Relaxed structures: SrAuZn3

One point defect at a time was put into SrAuZn3: Sr vacancy; Au vacancy; B interstitial. The perfect cell has 25 atoms. Its lattice was held, and the atoms relaxed.

A neutral Sr vacancy in SrAuZn3 (I4mm), 25-atom cell, relaxed in r2SCAN:
{"group": "I4", "cell": {"a": 9.649, "c": 11.073}, "sites": [["Au", "2a", 0, 0, 0.3903], ["Au", "8c", 0.0997, 0.301, 0.8863], ["Sr", "8c", 0.1004, 0.3015, 0.5], ["Zn", "2a", 0, 0, 0.6239], ["Zn", "4b", 0, 0.5, 0.2457], ["Zn", "8c", 0.0981, 0.2948, 0.12], ["Zn", "8c", 0.0994, 0.8047, 0.2482], ["Zn", "8c", 0.0997, 0.8023, 0.75]]}

A neutral Sr vacancy in SrAuZn3 (I4mm), 25-atom cell, relaxed in PBEsol:
{"group": "I4", "cell": {"a": 9.548, "c": 11.031}, "sites": [["Au", "2a", 0, 0, 0.3908], ["Au", "8c", 0.0991, 0.3006, 0.8867], ["Sr", "8c", 0.1, 0.3013, 0.5002], ["Zn", "2a", 0, 0, 0.6232], ["Zn", "4b", 0, 0.5, 0.2458], ["Zn", "8c", 0.0974, 0.2938, 0.1185], ["Zn", "8c", 0.0999, 0.8036, 0.2494], ["Zn", "8c", 0.1005, 0.801, 0.7497]]}

A neutral Sr vacancy in SrAuZn3 (I4mm), 25-atom cell, relaxed in r2SCAN+SOC:
{"group": "I4", "cell": {"a": 9.667, "c": 10.985}, "sites": [["Au", "2a", 0, 0, 0.3908], ["Au", "8c", 0.101, 0.3023, 0.8849], ["Sr", "8c", 0.1007, 0.3017, 0.5], ["Zn", "2a", 0, 0, 0.624], ["Zn", "4b", 0, 0.5, 0.2459], ["Zn", "8c", 0.0982, 0.8061, 0.2481], ["Zn", "8c", 0.0987, 0.8029, 0.7519], ["Zn", "8c", 0.0988, 0.2952, 0.1194]]}

A neutral Au vacancy in SrAuZn3 (I4mm), 25-atom cell, relaxed in r2SCAN:
{"group": "I4", "cell": {"a": 9.649, "c": 11.073}, "sites": [["Au", "8c", 0.1139, 0.3063, 0.6805], ["Sr", "2a", 0, 0, 0.7858], ["Sr", "8c", 0.0959, 0.2954, 0.3028], ["Zn", "2a", 0, 0, 0.4575], ["Zn", "4b", 0, 0.5, 0.0448], ["Zn", "8c", 0.092, 0.8242, 0.0489], ["Zn", "8c", 0.0944, 0.2967, 0.9173], ["Zn", "8c", 0.1013, 0.7807, 0.5515]]}

A neutral Au vacancy in SrAuZn3 (I4mm), 25-atom cell, relaxed in PBEsol:
{"group": "I4", "cell": {"a": 9.548, "c": 11.031}, "sites": [["Au", "8c", 0.1124, 0.3057, 0.6816], ["Sr", "2a", 0, 0, 0.7858], ["Sr", "8c", 0.0963, 0.2962, 0.3028], ["Zn", "2a", 0, 0, 0.4507], ["Zn", "4b", 0, 0.5, 0.045], ["Zn", "8c", 0.0919, 0.8233, 0.0508], ["Zn", "8c", 0.0944, 0.2959, 0.9163], ["Zn", "8c", 0.1017, 0.7821, 0.5511]]}

A neutral Au vacancy in SrAuZn3 (I4mm), 25-atom cell, relaxed in r2SCAN+SOC:
{"group": "I4", "cell": {"a": 9.667, "c": 10.985}, "sites": [["Au", "8c", 0.1145, 0.3059, 0.6797], ["Sr", "2a", 0, 0, 0.786], ["Sr", "8c", 0.0961, 0.2962, 0.3027], ["Zn", "2a", 0, 0, 0.4564], ["Zn", "4b", 0, 0.5, 0.0457], ["Zn", "8c", 0.0915, 0.824, 0.0492], ["Zn", "8c", 0.0949, 0.2967, 0.917], ["Zn", "8c", 0.1003, 0.7811, 0.5521]]}

A neutral B interstitial in SrAuZn3 (I4mm), 25-atom cell, relaxed in r2SCAN:
{"group": "I4", "cell": {"a": 9.649, "c": 11.073}, "sites": [["Au", "2a", 0, 0, 0.3499], ["Au", "8c", 0.0936, 0.3012, 0.9091], ["B", "2a", 0, 0, 0.7531], ["Sr", "2a", 0, 0, 0.0232], ["Sr", "8c", 0.098, 0.301, 0.5055], ["Zn", "2a", 0, 0, 0.5737], ["Zn", "4b", 0, 0.5, 0.2621], ["Zn", "8c", 0.1046, 0.3039, 0.1426], ["Zn", "8c", 0.1055, 0.8068, 0.762], ["Zn", "8c", 0.1095, 0.7761, 0.2559]]}

A neutral B interstitial in SrAuZn3 (I4mm), 25-atom cell, relaxed in PBEsol:
{"group": "I4", "cell": {"a": 9.548, "c": 11.031}, "sites": [["Au", "2a", 0, 0, 0.3588], ["Au", "8c", 0.0938, 0.3, 0.9067], ["B", "2a", 0, 0, 0.7658], ["Sr", "2a", 0, 0, 0.0269], ["Sr", "8c", 0.0975, 0.3003, 0.505], ["Zn", "2a", 0, 0, 0.5842], ["Zn", "4b", 0, 0.5, 0.2617], ["Zn", "8c", 0.1033, 0.3043, 0.1384], ["Zn", "8c", 0.1049, 0.8042, 0.7602], ["Zn", "8c", 0.1093, 0.7799, 0.256]]}

A neutral B interstitial in SrAuZn3 (I4mm), 25-atom cell, relaxed in r2SCAN+SOC:
{"group": "I4", "cell": {"a": 9.667, "c": 10.985}, "sites": [["Au", "2a", 0, 0, 0.3445], ["Au", "8c", 0.0932, 0.3012, 0.9095], ["B", "2a", 0, 0, 0.7485], ["Sr", "2a", 0, 0, 0.022], ["Sr", "8c", 0.0981, 0.3011, 0.5056], ["Zn", "2a", 0, 0, 0.5685], ["Zn", "4b", 0, 0.5, 0.2632], ["Zn", "8c", 0.1048, 0.3037, 0.1435], ["Zn", "8c", 0.1054, 0.8074, 0.7633], ["Zn", "8c", 0.1096, 0.775, 0.2567]]}
